Relaxed structures: AgZn

In AgZn, a fraction x of the Ag atoms was replaced by Cd. Every composition used one cell of 16 atoms with 8 of these sites, and the atoms and the lattice relaxed.

Cd3AgZn4 (Im-3m), relaxed in PBEsol (VASP):
{"group": "Im-3m", "cell": {"a": 6.473}, "sites": [["Ag", "2a", 0, 0, 0], ["Cd", "6b", 0, 0, 0.5], ["Zn", "8c", 0.25, 0.25, 0.25]]}
